Relaxed structures from a DFT study of Na on As's site in As2Se3 (P21/c)

They can include metastable forms and reference structures, such as a clean host or a free molecule. Learned potentials proposed many of the starting structures, and made any amorphous part.

A periodic cell (As23NaSe36, charge -2), relaxed in r2SCAN+rVV10 with forces of up to 0.11 eV/Å left:
60
Lattice="0 9.9959 0 0.1042 0 12.0943 12.9675 0 0.0064" pbc="T T T"
As 3.715 6.813 0.147
As 12.419 6.779 0.098
As 8.113 6.711 0.154
Se 4.462 8.88 1.141
Se 8.778 8.781 1.16
Se 12.875 8.875 1.175
Se 10.579 1.948 1.459
Se 2.128 2.035 1.489
Se 6.22 2.018 1.487
Se 10.945 5.883 1.821
Se 2.184 6.058 1.836
Se 6.56 5.937 1.863
As 5.989 8.084 2.832
As 1.545 8.282 2.836
As 10.313 7.98 2.859
As 4.814 3.042 3.201
As 0.379 2.749 3.256
As 9.314 3.066 3.261
Se 0.172 0.585 4.183
Se 4.233 0.948 4.239
Se 8.634 0.885 4.267
Se 8.851 6.942 4.542
Se 4.558 7.082 4.544
Se 0.287 7.09 4.561
Se 10.942 3.733 4.75
Se 1.936 3.812 4.824
Se 6.431 3.806 4.849
As 2.642 1.827 5.908
As 7.081 1.761 5.9
As 10.265 8.089 6.147
Na 11.157 1.3 6.158
As 6 8.225 6.178
As 1.645 8.336 6.169
Se 6.565 6.141 7.23
Se 11.054 6.054 7.17
Se 2.319 6.256 7.19
Se 8.561 2.908 7.504
Se 4.091 3.096 7.462
Se 12.997 3.121 7.694
Se 8.795 8.95 7.891
Se 0.092 9.112 7.882
Se 4.513 9.126 7.894
As 8.174 6.838 8.897
As 12.531 6.949 8.868
As 3.863 7.014 8.888
As 7.067 1.998 9.226
As 2.617 2.17 9.183
As 11.614 2.097 9.265
Se 6.52 4.106 10.259
Se 10.815 4.114 10.364
Se 2.32 4.244 10.368
Se 6.83 7.916 10.618
Se 11.093 7.967 10.565
Se 2.464 8.052 10.597
Se 4.303 1.24 10.79
Se 8.601 1.179 10.902
Se 0.179 1.301 10.977
As 4.914 3.215 11.951
As 9.282 3.2 12.004
As 0.833 3.309 12.09

A periodic cell (As23NaSe36), relaxed in r2SCAN+rVV10 with forces of up to 0.12 eV/Å left:
60
Lattice="0 9.9959 0 0.1042 0 12.0943 12.9675 0 0.0064" pbc="T T T"
As 8.119 6.743 0.144
As 3.847 6.825 0.126
As 12.432 6.795 0.128
Se 8.754 8.805 1.179
Se 0.086 8.86 1.196
Se 4.515 8.869 1.175
Se 10.501 2.083 1.417
Se 6.264 2.045 1.456
Se 2.066 2.087 1.508
Se 6.587 5.908 1.849
Se 10.916 5.905 1.822
Se 2.328 5.993 1.843
As 1.699 8.104 2.831
As 6.032 8.03 2.864
As 10.293 7.982 2.851
As 0.717 3.335 3.069
As 9.194 2.962 3.225
As 4.838 3.057 3.164
Se 12.443 1.517 4.073
Se 8.464 0.829 4.154
Se 4.203 0.947 4.168
Se 8.915 6.838 4.536
Se 4.598 7.016 4.563
Se 0.323 7.07 4.556
Se 11.027 3.272 4.846
Se 6.378 3.779 4.883
Se 2.168 3.93 4.877
As 6.985 1.689 5.878
As 2.689 1.825 5.881
As 10.275 8.044 6.143
As 6.029 8.189 6.176
As 1.707 8.257 6.19
Na 10.959 1.011 6.675
Se 11.06 6.031 7.175
Se 6.612 6.121 7.247
Se 2.343 6.213 7.256
Se 8.49 2.815 7.474
Se 4.113 2.97 7.5
Se 12.936 3.127 7.69
Se 8.799 8.93 7.873
Se 0.134 9.051 7.891
Se 4.541 9.086 7.887
As 8.195 6.841 8.927
As 12.571 6.889 8.885
As 3.922 6.994 8.914
As 7.035 1.902 9.228
As 2.631 2.071 9.23
As 11.559 2.171 9.296
Se 6.461 4.058 10.158
Se 2.282 4.194 10.313
Se 10.784 4.195 10.363
Se 6.833 7.95 10.613
Se 2.524 8.021 10.628
Se 11.154 7.976 10.581
Se 4.265 1.214 10.885
Se 8.616 1.196 10.9
Se 13.048 1.278 11.012
As 4.955 3.247 11.918
As 9.172 3.289 11.933
As 0.752 3.321 11.996

A periodic cell (As23NaSe36, charge +2), relaxed in r2SCAN+rVV10 with forces of up to 0.14 eV/Å left:
60
Lattice="0 9.9959 0 0.1042 0 12.0943 12.9675 0 0.0064" pbc="T T T"
As 3.74 6.848 0.092
As 8.032 6.764 0.13
As 12.371 6.859 0.114
Se 8.679 8.801 1.193
Se 4.385 8.858 1.194
Se 12.95 8.899 1.237
Se 2.075 2.028 1.365
Se 6.338 2.051 1.423
Se 10.571 2.042 1.572
Se 6.478 5.912 1.812
Se 10.881 5.904 1.803
Se 2.194 5.98 1.776
As 1.614 8.073 2.829
As 5.935 8.02 2.853
As 10.21 7.955 2.857
As 0.806 3.267 3.042
As 4.88 3.054 3.13
As 9.431 2.99 3.466
Se 4.278 0.916 4.106
Se 12.718 1.386 4.142
Se 8.565 0.861 4.225
Se 8.818 6.773 4.508
Se 0.237 7.032 4.548
Se 4.512 7.014 4.553
Se 6.402 3.799 4.838
Se 2.315 3.923 4.797
Se 11.365 3.124 5.038
As 2.777 1.807 5.814
As 6.992 1.718 5.873
As 10.177 7.971 6.099
As 5.972 8.172 6.141
As 1.587 8.301 6.129
Na 10.633 0.9 6.717
Se 10.905 6.028 7.245
Se 2.299 6.29 7.212
Se 6.506 6.122 7.254
Se 8.492 2.918 7.425
Se 4.219 2.913 7.469
Se 8.672 8.939 7.808
Se 12.964 9.119 7.812
Se 4.505 9.12 7.864
Se 0.366 3.606 8.227
As 8.095 6.883 8.924
As 3.849 7.049 8.903
As 12.447 7.007 8.88
As 2.953 1.702 9.145
As 7.197 1.919 9.235
As 11.529 2.302 9.343
Se 1.978 3.872 9.967
Se 6.625 4.064 10.182
Se 10.802 4.252 10.508
Se 6.752 7.991 10.619
Se 11.033 8.024 10.587
Se 2.438 8.081 10.601
Se 8.876 1.209 10.845
Se 12.854 1.118 10.94
Se 4.46 1.176 10.903
As 5.099 3.284 11.895
As 0.572 3.111 12.016
As 9.209 3.253 12.082

A periodic cell (As23NaSe36, charge -1, net moment 1 μB), relaxed in r2SCAN+rVV10 with forces of up to 0.13 eV/Å left:
60
Lattice="0 9.9959 0 0.1042 0 12.0943 12.9675 0 0.0064" pbc="T T T"
As 3.722 6.827 0.128
As 8.092 6.786 0.135
As 12.406 6.811 0.066
Se 8.742 8.825 1.199
Se 4.426 8.875 1.167
Se 12.924 8.863 1.179
Se 10.601 2.042 1.425
Se 2.035 2.06 1.427
Se 6.245 2.05 1.517
Se 6.552 5.94 1.831
Se 10.904 5.898 1.753
Se 2.191 5.997 1.806
As 10.313 7.97 2.839
As 5.96 8.056 2.838
As 1.586 8.169 2.822
As 4.83 3.043 3.236
As 9.405 3.087 3.259
As 0.37 2.659 3.386
Se 0.14 0.509 4.211
Se 4.243 0.931 4.239
Se 8.771 0.938 4.297
Se 8.886 6.894 4.53
Se 0.29 7.018 4.546
Se 4.553 7.015 4.545
Se 11.224 3.767 4.61
Se 1.955 3.761 4.87
Se 6.449 3.784 4.881
As 7.127 1.735 5.902
As 2.675 1.758 5.938
As 10.277 8.088 6.128
As 1.663 8.261 6.144
Na 11.158 1.297 6.212
As 5.978 8.21 6.154
Se 11.01 6.075 7.192
Se 2.305 6.21 7.222
Se 6.576 6.157 7.239
Se 8.548 2.924 7.508
Se 4.099 3.021 7.508
Se 12.979 3.092 7.71
Se 8.791 8.99 7.845
Se 0.091 9.083 7.834
Se 4.486 9.117 7.866
As 8.173 6.908 8.897
As 3.852 7.027 8.896
As 12.537 6.951 8.868
As 2.59 2.157 9.231
As 7.072 1.993 9.263
As 11.541 2.104 9.251
Se 6.518 4.122 10.254
Se 10.756 4.154 10.304
Se 2.277 4.252 10.37
Se 11.112 8.023 10.546
Se 6.81 7.994 10.601
Se 2.458 8.084 10.6
Se 8.624 1.19 10.919
Se 4.285 1.265 10.89
Se 13.027 1.31 11.003
As 4.951 3.272 11.978
As 9.25 3.264 11.964
As 0.732 3.353 12.05

A periodic cell (As23NaSe36, charge +1, net moment 1 μB), relaxed in r2SCAN+rVV10 with forces of up to 0.11 eV/Å left:
60
Lattice="0 9.9959 0 0.1042 0 12.0943 12.9675 0 0.0064" pbc="T T T"
As 8.041 6.743 0.12
As 3.738 6.816 0.087
As 12.36 6.826 0.095
Se 4.399 8.839 1.166
Se 8.675 8.791 1.174
Se 12.95 8.878 1.193
Se 2.115 2.011 1.416
Se 6.326 2.005 1.459
Se 10.601 2.012 1.551
Se 6.5 5.896 1.816
Se 10.866 5.893 1.796
Se 2.199 5.978 1.79
As 5.935 8.008 2.841
As 10.212 7.957 2.838
As 1.596 8.082 2.809
As 0.783 3.209 3.049
As 4.877 3.029 3.145
As 9.427 2.94 3.43
Se 8.55 0.837 4.25
Se 4.256 0.921 4.166
Se 12.694 1.35 4.182
Se 8.821 6.798 4.5
Se 0.22 7.05 4.533
Se 4.502 7.007 4.539
Se 6.415 3.794 4.836
Se 2.273 3.915 4.803
Se 11.324 3.092 5.037
As 6.992 1.735 5.903
As 2.766 1.837 5.877
As 10.166 8.009 6.1
As 5.945 8.18 6.139
As 1.58 8.306 6.126
Na 10.602 0.937 6.814
Se 10.93 6.038 7.184
Se 6.5 6.119 7.232
Se 2.265 6.28 7.196
Se 8.482 2.935 7.463
Se 4.213 2.985 7.487
Se 8.658 8.927 7.816
Se 4.467 9.118 7.845
Se 12.97 9.104 7.826
Se 0.219 3.519 7.984
As 8.092 6.851 8.905
As 3.835 7.033 8.876
As 12.461 6.96 8.852
As 2.855 1.91 9.203
As 7.165 1.929 9.268
As 11.621 2.331 9.278
Se 2.255 4.054 10.192
Se 6.582 4.061 10.227
Se 10.818 4.244 10.48
Se 2.432 8.045 10.595
Se 6.75 7.958 10.603
Se 11.045 7.999 10.562
Se 4.427 1.169 10.871
Se 8.814 1.191 10.878
Se 12.98 1.226 10.933
As 5.052 3.224 11.936
As 0.757 3.23 11.972
As 9.26 3.233 12.062

A periodic cell (As23NaSe36, charge -2), relaxed in r2SCAN+rVV10:
60
Lattice="0 9.9959 0 0.1042 0 12.0943 12.9675 0 0.0064" pbc="T T T"
As 12.349 6.709 0.148
As 3.759 6.745 0.16
As 8.099 6.797 0.164
Se 0.092 8.799 1.171
Se 4.38 8.822 1.184
Se 8.735 8.873 1.18
Se 6.255 2.041 1.431
Se 2.111 2.019 1.478
Se 10.588 2 1.497
Se 2.233 5.892 1.851
Se 10.84 5.944 1.899
Se 6.567 5.954 1.867
As 1.605 8.015 2.858
As 5.961 8.076 2.852
As 10.311 8.096 2.853
As 0.689 3.009 3.114
As 4.805 2.993 3.201
As 9.184 2.998 3.208
Se 0.086 0.894 4.109
Se 8.546 0.898 4.23
Se 4.34 0.906 4.279
Se 0.229 6.978 4.594
Se 4.587 7.05 4.596
Se 8.901 7.05 4.568
Se 10.772 3.765 4.837
Se 2.268 3.869 4.763
Se 6.424 3.856 4.847
As 11.58 1.75 5.907
As 7.055 1.828 5.921
As 2.686 1.861 5.961
As 1.612 8.214 6.197
As 10.342 8.205 6.173
As 5.977 8.269 6.206
Se 2.298 6.16 7.233
Se 6.695 6.227 7.245
Se 10.91 6.137 7.259
Se 12.929 2.902 7.403
Se 8.538 3.021 7.529
Se 4.103 3.008 7.557
Se 0.102 9.021 7.934
Se 4.446 9.066 7.92
Se 8.832 9.109 7.881
As 3.864 6.925 8.905
As 12.472 6.892 8.944
As 8.238 7.006 8.943
Na 11 1.57 9.105
As 2.597 1.937 9.28
As 7.101 2.062 9.261
Se 2.121 4.08 10.24
Se 6.483 4.153 10.265
Se 11.066 4.182 10.476
Se 2.467 7.942 10.626
Se 6.809 8.027 10.641
Se 11.102 7.986 10.64
Se 0.222 1.033 10.832
Se 4.318 1.194 10.874
Se 8.722 1.315 10.886
As 0.517 3.064 11.859
As 4.915 3.231 11.946
As 9.435 3.396 11.966

A periodic cell (As23NaSe36), relaxed in r2SCAN+rVV10:
60
Lattice="0 9.9959 0 0.1042 0 12.0943 12.9675 0 0.0064" pbc="T T T"
As 0.821 3.595 0.033
As 3.779 6.845 0.12
As 12.427 6.788 0.128
As 8.08 6.731 0.165
Se 0.027 8.9 1.096
Se 8.749 8.788 1.188
Se 4.462 8.884 1.168
Se 2.093 2.07 1.41
Se 6.293 2.045 1.503
Se 10.508 1.998 1.568
Se 2.255 6.05 1.849
Se 6.534 5.919 1.87
Se 10.95 5.906 1.856
As 1.622 8.193 2.796
As 10.313 8.005 2.856
As 5.978 8.056 2.858
As 0.605 3.022 3.137
As 4.846 3.029 3.249
As 9.113 3.023 3.29
Se 0.099 0.866 4.025
Se 4.253 0.927 4.239
Se 8.499 0.878 4.225
Se 0.28 7.104 4.533
Se 8.92 6.918 4.551
Se 4.537 7.051 4.556
Se 2.14 3.877 4.795
Se 10.8 3.717 4.858
Se 6.406 3.815 4.931
As 11.538 1.648 5.839
As 7.03 1.739 5.948
As 2.596 1.821 5.919
As 10.344 8.07 6.158
As 5.969 8.236 6.156
As 1.631 8.306 6.193
Se 10.993 6.029 7.249
Se 2.303 6.238 7.201
Se 6.574 6.176 7.235
Se 12.88 2.605 7.468
Se 8.548 2.891 7.542
Se 4.076 2.97 7.528
Se 8.769 8.971 7.818
Se 4.48 9.119 7.878
Se 0.088 9.018 7.973
Na 10.721 1.014 8.817
As 12.54 6.843 8.912
As 8.166 6.895 8.904
As 3.861 7.021 8.889
As 2.734 2.047 9.325
As 7.053 1.982 9.251
Se 6.557 4.116 10.242
Se 2.328 4.233 10.261
Se 11.083 3.682 10.379
Se 6.806 7.949 10.623
Se 11.087 7.893 10.588
Se 2.473 8.062 10.612
Se 8.577 1.127 10.942
Se 4.386 1.251 10.919
Se 12.565 1.963 10.995
As 9.296 3.163 12.023
As 5.037 3.291 11.991

A periodic cell (As23NaSe36, charge +2), relaxed in r2SCAN+rVV10:
60
Lattice="0 9.9959 0 0.1042 0 12.0943 12.9675 0 0.0064" pbc="T T T"
As 12.424 6.842 0.124
As 3.78 6.856 0.137
As 8.086 6.753 0.157
Se 0.068 8.908 1.142
Se 8.732 8.781 1.234
Se 4.444 8.859 1.246
Se 1.836 2.069 1.421
Se 10.608 2.039 1.489
Se 6.325 2.066 1.55
Se 10.938 5.901 1.811
Se 2.228 5.994 1.842
Se 6.544 5.888 1.85
As 1.631 8.105 2.833
As 5.982 7.987 2.895
As 10.318 7.972 2.864
As 0.233 2.896 3.059
As 9.125 2.995 3.257
As 4.97 3.075 3.296
Se 12.749 0.786 4.096
Se 4.344 0.912 4.184
Se 8.7 0.847 4.283
Se 8.924 6.896 4.563
Se 0.268 7.013 4.563
Se 4.535 6.958 4.576
Se 10.715 3.834 4.875
Se 6.569 3.779 4.961
Se 1.809 3.607 5.075
As 11.55 1.831 5.9
As 2.908 1.545 5.99
As 7.158 1.681 5.98
As 10.312 8.099 6.156
As 5.968 8.155 6.163
As 1.654 8.256 6.156
Se 0.364 3.226 6.925
Se 6.537 6.124 7.291
Se 11.014 6.127 7.292
Se 2.319 6.246 7.25
Se 4.228 2.916 7.531
Se 8.574 2.85 7.63
Se 8.684 8.956 7.79
Se 0.158 9.122 7.918
Se 4.506 9.138 7.874
As 8.142 6.89 8.925
As 12.555 7.001 8.934
As 3.874 7.066 8.924
Na 10.585 0.715 9.002
As 7.043 1.951 9.321
As 2.834 2.069 9.367
Se 10.959 3.9 10.28
Se 6.526 4.112 10.27
Se 2.478 4.268 10.328
Se 12.551 2.204 10.507
Se 6.807 7.987 10.64
Se 11.077 7.99 10.609
Se 2.486 8.105 10.643
Se 4.372 1.228 11.026
Se 8.575 1.173 11.04
As 5.037 3.308 12.034
As 9.312 3.258 12.004
As 0.845 3.653 12.001

A periodic cell (As23NaSe36, charge -1, atomic moments summing to 0.7 μB), relaxed in r2SCAN+rVV10:
60
Lattice="0 9.9959 0 0.1042 0 12.0943 12.9675 0 0.0064" pbc="T T T"
As 12.322 6.74 0.121
As 3.732 6.767 0.132
As 8.08 6.803 0.144
Se 12.974 8.839 1.142
Se 4.371 8.825 1.181
Se 8.713 8.86 1.193
Se 2.017 1.978 1.452
Se 10.636 2.006 1.493
Se 6.311 2.083 1.47
Se 2.179 5.943 1.82
Se 6.551 5.956 1.85
Se 10.83 5.951 1.876
As 1.58 8.068 2.812
As 5.948 8.066 2.849
As 10.284 8.083 2.864
As 0.623 2.958 3.136
As 4.894 3.037 3.223
As 9.284 2.999 3.247
Se 0.05 0.843 4.158
Se 8.616 0.906 4.247
Se 4.364 0.934 4.253
Se 0.224 6.997 4.551
Se 4.563 7.036 4.582
Se 8.89 7.008 4.572
Se 2.179 3.811 4.806
Se 10.85 3.731 4.928
Se 6.497 3.859 4.868
As 2.774 1.801 5.943
As 7.12 1.819 5.945
As 11.578 1.684 5.977
As 1.601 8.214 6.177
As 10.329 8.177 6.168
As 5.968 8.253 6.182
Se 2.278 6.165 7.216
Se 6.67 6.223 7.245
Se 10.88 6.114 7.264
Se 4.194 3.039 7.51
Se 12.932 2.779 7.555
Se 8.559 3.026 7.567
Se 0.082 9.005 7.917
Se 4.444 9.073 7.896
Se 8.808 9.104 7.862
As 3.845 6.948 8.886
As 12.438 6.887 8.937
As 8.213 7.011 8.937
Na 10.797 1.46 9.128
As 2.779 1.974 9.242
As 7.097 2.072 9.292
Se 2.183 4.087 10.238
Se 6.487 4.183 10.272
Se 11.058 4.138 10.438
Se 2.452 7.978 10.602
Se 6.792 8.044 10.631
Se 11.059 7.997 10.616
Se 0.234 1.113 10.686
Se 4.399 1.218 10.902
Se 8.659 1.322 10.968
As 0.542 3.142 11.829
As 4.968 3.266 11.978
As 9.456 3.417 11.985

A periodic cell (As23NaSe36, charge +1, atomic moments summing to 0.7 μB), relaxed in r2SCAN+rVV10:
60
Lattice="0 9.9959 0 0.1042 0 12.0943 12.9675 0 0.0064" pbc="T T T"
As 0.754 3.557 0
As 8.088 6.73 0.148
As 3.783 6.833 0.114
As 12.427 6.812 0.105
Se 0.054 8.894 1.11
Se 8.744 8.774 1.199
Se 4.463 8.854 1.191
Se 10.523 2.011 1.53
Se 2.006 2.06 1.454
Se 6.278 2.074 1.513
Se 6.547 5.886 1.845
Se 10.955 5.898 1.815
Se 2.235 6.009 1.825
As 10.323 7.98 2.845
As 1.634 8.135 2.802
As 5.987 8.001 2.865
As 0.503 2.981 3.166
As 4.871 3.049 3.263
As 9.108 2.993 3.27
Se 12.914 0.838 4.096
Se 4.265 0.92 4.211
Se 8.576 0.851 4.25
Se 8.939 6.894 4.549
Se 0.283 7.045 4.535
Se 4.541 6.99 4.559
Se 2.024 3.76 4.915
Se 6.438 3.779 4.95
Se 10.735 3.781 4.875
As 2.723 1.68 5.948
As 11.55 1.781 5.903
As 7.063 1.694 5.956
As 10.335 8.088 6.144
As 5.975 8.183 6.152
As 1.664 8.265 6.156
Se 0.106 2.999 7.229
Se 6.574 6.138 7.248
Se 2.306 6.226 7.225
Se 11.029 6.086 7.255
Se 4.124 2.935 7.539
Se 8.513 2.865 7.586
Se 8.735 8.956 7.795
Se 0.145 9.081 7.919
Se 4.494 9.105 7.867
Na 10.606 0.935 8.843
As 8.165 6.884 8.904
As 12.557 6.949 8.912
As 3.882 7.019 8.896
As 7.008 1.948 9.288
As 2.737 2.037 9.332
Se 6.502 4.104 10.239
Se 11.048 3.673 10.295
Se 2.315 4.223 10.281
Se 6.81 7.954 10.617
Se 11.087 7.963 10.582
Se 2.49 8.066 10.61
Se 12.543 1.942 10.848
Se 8.539 1.128 10.987
Se 4.325 1.246 10.982
As 9.298 3.186 11.992
As 5.002 3.311 11.999

A periodic cell (As23NaSe36, charge +2), relaxed in r2SCAN+rVV10:
60
Lattice="0 9.9959 0 0.1042 0 12.0943 12.9675 0 0.0064" pbc="T T T"
As 3.785 6.835 0.139
As 12.421 6.838 0.134
As 8.094 6.736 0.163
Se 8.733 8.762 1.247
Se 0.07 8.901 1.151
Se 1.738 2.071 1.324
Se 4.448 8.835 1.252
Se 10.634 2.023 1.49
Se 6.333 2.001 1.559
Se 6.553 5.856 1.849
Se 10.937 5.884 1.816
Se 2.227 5.959 1.834
As 1.632 8.072 2.828
As 5.987 7.951 2.897
As 10.325 7.954 2.872
As 0.171 2.892 3.005
As 4.981 3.014 3.301
As 9.132 2.954 3.284
Se 12.752 0.785 4.086
Se 4.353 0.861 4.195
Se 8.72 0.806 4.312
Se 4.544 6.917 4.578
Se 8.935 6.877 4.572
Se 0.273 6.986 4.563
Se 10.714 3.811 4.894
Se 1.84 3.594 5.003
Se 6.583 3.733 4.963
As 11.605 1.83 5.925
As 2.883 1.534 5.962
As 7.179 1.645 6.006
As 5.976 8.118 6.162
As 10.322 8.085 6.161
As 1.669 8.226 6.151
Se 0.417 3.266 6.888
Se 6.556 6.091 7.296
Se 11.031 6.117 7.3
Se 2.32 6.222 7.259
Se 4.225 2.87 7.524
Se 8.59 2.827 7.65
Se 8.69 8.938 7.795
Se 0.181 9.102 7.915
Se 4.51 9.103 7.867
As 8.154 6.87 8.93
As 3.883 7.039 8.926
As 12.565 6.992 8.947
Na 10.628 0.611 9.068
As 7.061 1.931 9.339
As 2.833 2.056 9.374
Se 12.469 2.47 10.259
Se 6.529 4.083 10.299
Se 2.55 4.264 10.345
Se 10.809 4.102 10.351
Se 6.815 7.966 10.644
Se 11.082 7.993 10.617
Se 2.496 8.083 10.643
Se 4.37 1.186 11.02
Se 8.611 1.165 11.051
As 0.808 3.709 11.925
As 5.036 3.253 12.056
As 9.272 3.252 12.055

A periodic cell (As23NaSe36, charge +1, atomic moments summing to 0.7 μB), relaxed in r2SCAN+rVV10:
60
Lattice="0 9.9959 0 0.1042 0 12.0943 12.9675 0 0.0064" pbc="T T T"
As 3.759 6.817 0.097
As 8.061 6.807 0.12
As 12.386 6.826 0.135
Se 0.046 8.82 1.236
Se 8.729 8.842 1.177
Se 4.402 8.857 1.161
Se 10.577 2.001 1.522
Se 6.286 2.16 1.463
Se 2.083 1.685 1.645
Se 2.233 5.925 1.796
Se 10.883 5.913 1.819
Se 6.536 5.953 1.825
As 1.666 8.018 2.847
As 10.283 8.023 2.839
As 5.959 8.067 2.832
As 0.47 2.826 3.124
As 9.151 3.035 3.22
As 4.912 3.112 3.248
Se 12.821 0.779 4.226
Se 8.59 0.918 4.232
Se 4.31 0.978 4.196
Se 0.269 6.991 4.565
Se 4.556 7.04 4.554
Se 8.888 6.98 4.551
Se 1.978 3.731 4.83
Se 10.772 3.822 4.84
Se 6.474 3.873 4.924
As 2.722 1.702 5.926
As 7.12 1.804 5.954
As 11.485 1.832 5.976
As 10.321 8.172 6.129
As 1.659 8.265 6.131
As 5.951 8.279 6.147
Se 0.108 3.06 7.216
Se 2.304 6.238 7.202
Se 6.606 6.248 7.235
Se 10.957 6.159 7.255
Se 4.105 2.96 7.509
Se 8.548 3.013 7.572
Se 8.784 9.093 7.813
Se 0.158 9.076 7.91
Se 4.44 9.152 7.861
As 3.867 7.044 8.881
As 8.174 7.015 8.903
As 12.522 6.959 8.907
Na 10.928 0.849 9.147
As 2.697 2.055 9.304
As 7.07 2.082 9.274
Se 2.171 4.305 10.07
Se 11.408 3.625 10.221
Se 6.513 4.218 10.248
Se 11.096 8.023 10.601
Se 2.46 8.067 10.604
Se 6.797 8.074 10.609
Se 4.36 1.316 10.914
Se 8.655 1.307 10.938
As 0.39 3.868 11.657
Se 0.731 1.517 11.888
As 9.592 3.313 11.9
As 4.984 3.369 11.958

A periodic cell (As23NaSe36, charge +1, atomic moments summing to 0.7 μB), relaxed in r2SCAN+rVV10:
60
Lattice="0 9.9959 0 0.1042 0 12.0943 12.9675 0 0.0064" pbc="T T T"
As 8.084 6.73 0.146
As 3.776 6.846 0.112
As 12.433 6.827 0.103
Se 0.046 8.914 1.107
Se 8.742 8.773 1.195
Se 4.464 8.863 1.191
Se 10.542 2.001 1.53
Se 2.009 2.061 1.462
Se 6.287 2.083 1.516
Se 6.542 5.894 1.846
Se 10.956 5.911 1.808
Se 2.227 6.023 1.823
As 10.321 7.988 2.844
As 1.628 8.149 2.799
As 5.984 8.008 2.866
As 0.508 2.985 3.176
As 9.129 2.994 3.27
As 4.889 3.065 3.265
Se 12.917 0.848 4.121
Se 4.278 0.939 4.215
Se 8.601 0.855 4.257
Se 8.938 6.901 4.547
Se 0.281 7.061 4.537
Se 4.534 6.995 4.556
Se 2.032 3.778 4.916
Se 6.468 3.783 4.946
Se 10.746 3.793 4.878
As 11.561 1.804 5.93
As 2.737 1.702 5.951
As 7.083 1.699 5.958
As 10.328 8.098 6.145
As 5.968 8.184 6.151
As 1.664 8.281 6.157
Se 0.124 3.034 7.233
Se 6.559 6.136 7.247
Se 2.306 6.244 7.227
Se 11.029 6.098 7.255
Se 4.137 2.958 7.542
Se 8.532 2.864 7.593
Se 8.717 8.955 7.789
Se 0.147 9.096 7.924
Se 4.495 9.122 7.866
Na 10.583 0.863 8.897
As 8.155 6.88 8.898
As 3.881 7.037 8.898
As 12.557 6.959 8.91
As 2.746 2.046 9.327
As 7.01 1.954 9.286
Se 6.513 4.108 10.247
Se 11.08 3.624 10.27
Se 2.315 4.228 10.286
Se 6.809 7.956 10.614
Se 11.079 7.965 10.579
Se 2.488 8.087 10.61
Se 12.574 1.903 10.848
Se 8.522 1.124 10.995
Se 4.333 1.255 10.979
As 9.329 3.176 11.981
As 5.006 3.318 12.003
As 0.856 3.541 12.091

A periodic cell (As23NaSe36, charge -1, atomic moments summing to 0.6 μB), relaxed in r2SCAN+rVV10:
60
Lattice="0 9.9959 0 0.1042 0 12.0943 12.9675 0 0.0064" pbc="T T T"
As 12.436 6.739 0.145
As 3.784 6.787 0.136
As 8.119 6.744 0.159
Se 0.091 8.839 1.127
Se 4.453 8.84 1.171
Se 8.777 8.81 1.177
Se 2.08 2.032 1.447
Se 10.577 2.01 1.524
Se 6.282 2.057 1.485
Se 6.584 5.921 1.867
Se 10.941 5.911 1.879
Se 2.265 5.959 1.852
As 1.658 8.092 2.823
As 5.999 8.05 2.851
As 10.339 8.035 2.851
As 0.625 3.006 3.133
As 4.838 3.018 3.243
As 9.172 3.014 3.231
Se 0.083 0.861 4.063
Se 8.536 0.896 4.214
Se 4.285 0.915 4.25
Se 0.289 7.035 4.556
Se 4.593 7.033 4.576
Se 8.946 6.963 4.558
Se 2.165 3.859 4.801
Se 10.789 3.727 4.864
Se 6.421 3.815 4.918
As 11.541 1.669 5.875
As 2.618 1.817 5.935
As 7.07 1.759 5.943
As 10.385 8.107 6.161
As 6.01 8.239 6.174
As 1.644 8.255 6.2
Se 10.979 6.048 7.247
Se 2.333 6.192 7.216
Se 6.674 6.188 7.235
Se 12.889 2.696 7.45
Se 8.567 2.932 7.549
Se 4.08 2.966 7.543
Se 8.839 9.022 7.839
Se 4.499 9.076 7.893
Se 0.11 8.992 7.96
Na 10.784 1.176 8.918
As 12.533 6.829 8.924
As 8.242 6.934 8.918
As 3.892 6.965 8.9
As 2.696 1.971 9.29
As 7.086 1.998 9.265
Se 2.159 4.101 10.245
Se 6.514 4.118 10.244
Se 11.045 3.846 10.315
Se 11.124 7.906 10.611
Se 2.495 8.006 10.612
Se 6.847 7.978 10.623
Se 4.361 1.219 10.909
Se 8.63 1.205 10.938
Se 12.789 1.367 11.007
As 9.424 3.287 11.943
As 0.669 3.271 12.012
As 4.988 3.261 11.975

A periodic cell (As23NaSe36, charge -1, atomic moments summing to 0.6 μB), relaxed in r2SCAN+rVV10:
60
Lattice="0 9.9959 0 0.1042 0 12.0943 12.9675 0 0.0064" pbc="T T T"
As 12.425 6.733 0.162
As 3.777 6.799 0.153
As 8.106 6.774 0.176
Se 0.079 8.834 1.149
Se 8.767 8.83 1.214
Se 4.423 8.857 1.196
Se 2.071 2.043 1.463
Se 10.558 2.044 1.534
Se 6.254 2.09 1.508
Se 10.917 5.93 1.898
Se 2.264 5.973 1.875
Se 6.569 5.962 1.887
As 10.329 8.049 2.887
As 1.643 8.1 2.856
As 5.98 8.084 2.879
As 0.606 3.008 3.145
As 9.142 3.044 3.242
As 4.801 3.043 3.259
Se 0.065 0.865 4.074
Se 8.486 0.924 4.211
Se 4.269 0.928 4.262
Se 0.272 7.036 4.584
Se 8.922 6.982 4.586
Se 4.58 7.063 4.603
Se 2.14 3.855 4.819
Se 10.774 3.724 4.874
Se 6.383 3.838 4.929
As 11.529 1.669 5.89
As 2.611 1.811 5.941
As 7.036 1.781 5.956
As 10.37 8.115 6.196
As 1.625 8.26 6.226
As 5.987 8.259 6.215
Se 2.324 6.198 7.238
Se 10.947 6.05 7.276
Se 6.655 6.204 7.262
Se 12.881 2.68 7.478
Se 4.05 2.961 7.559
Se 8.525 2.96 7.559
Se 4.477 9.11 7.929
Se 8.825 9.055 7.865
Se 0.099 8.997 7.987
Na 10.721 1.255 8.935
As 12.51 6.836 8.943
As 3.881 6.983 8.917
As 8.222 6.965 8.944
As 2.675 1.971 9.314
As 7.055 2.029 9.282
Se 2.143 4.111 10.257
Se 6.485 4.153 10.261
Se 11.04 3.871 10.36
Se 11.118 7.916 10.638
Se 2.473 8.005 10.632
Se 6.828 8.006 10.649
Se 4.348 1.243 10.931
Se 8.582 1.234 10.977
Se 12.75 1.371 11.025
As 0.655 3.277 12.031
As 4.962 3.292 11.99
As 9.395 3.309 11.955
